Li5Ta3Cr3 (Cmcm)

The starting structure is that of Ta6Ga5 (P63/mmc), with the Ta on one of its sites replaced by Cr, and Ga replaced by Li.

VASP relaxed the atoms and the lattice in PBE, with PBE PAW potentials (Li_sv, Cr_pv, Ta_pv), a 520 eV cutoff, Gaussian smearing of 0.1 eV and 4×4×6 k-points along the computed cell's own vectors. The spins are collinear and spin–orbit coupling is left out, so no moment has an orbital part. An atom's moment is the part within a sphere round it, so the atoms' moments needn't add up to the cell's. In a test, such moments on V to Ni lay typically 0.2 to 0.4 μB from measured ordered moments. In a test, a search of spin orders like the one below ended with antiparallel spins for three in four known antiferromagnets, and with parallel ones for seven in eight ferromagnets.

Computing times, on virtual CPUs of a shared server
Method | k-points | Work | Runs | Total CPU time
PBE (VASP) | 4×4×6 | 1 cell of 22 atoms, relaxed | 23 | 26 h
A total includes any relaxation, mostly from another method's geometry, and further runs for band edges, spin states, other properties or references, whose cells and meshes can differ.

A machine-learned potential finds that the relaxed structure, once disturbed, distorts and gains about 164 meV per atom or more. The PBE formation energy is against the pure elements, each relaxed by the same method, and has no fitted corrections. In a test on known compounds, such values lay typically 0.05 eV per atom from measured enthalpies, and over 0.18 in one case of ten.

Net spin moment of the 22-atom cell: PBE gives 0.00 μB
Formation energy: PBE gives 0.545 eV/atom
Volume: PBE gives 16.01 Å³ per atom

In PBE the state given has antiparallel spins that cancel, and no gap or one of under 0.1 eV. Its spins started with sizes of 3 μB on Cr. The crystal was first relaxed from a start with parallel spins, and two other patterns of signs were then tried at that geometry. The lower lay 11 meV per atom of Cr below the first state, so it was relaxed in its turn and is the one given. The first had no atom with a moment of 0.1 μB or more, with a net moment of 0.00 μB for this cell. An order that wasn't tried may lie lower. The relaxation kept the symmetry of the atoms and their starting spins. Any distortions of under 0.02 Å were then averaged out. The crystal started in the space group P63/mmc and ended in Cmcm. That change may belong to this one state at 0 K, and need not be seen in a sample.

As the formation energy is positive, the crystal is unstable against its elements in this method.

The crystal is orthorhombic (Cmcm). Its 22-atom cell in POSCAR format:
Li5Ta3Cr3
1.0
9.1624 -0.1713 0
-4.7296 7.8492 0
0 0 4.9527
Li Cr Ta
10 6 6
Direct
0 0 0
0 0 0.5
0.65 0.35 0.75
0.35 0.65 0.25
0.1971 0.3503 0.75
0.6497 0.8029 0.75
0.2967 0.7033 0.75
0.8029 0.6497 0.25
0.3503 0.1971 0.25
0.7033 0.2967 0.25
0.5 0 0
0 0.5 0
0.5 0.5 0
0.5 0 0.5
0 0.5 0.5
0.5 0.5 0.5
0.966 0.7081 0.75
0.2919 0.034 0.75
0.8214 0.1786 0.75
0.034 0.2919 0.25
0.7081 0.966 0.25
0.1786 0.8214 0.25

Spin moments in μB, in the same order of atoms:
PBE: 0.00 0.00 0.00 0.00 0.00 0.00 0.00 0.00 0.00 0.00 0.98 0.98 −3.47 −0.98 −0.98 3.47 0.00 0.00 0.00 0.00 0.00 0.00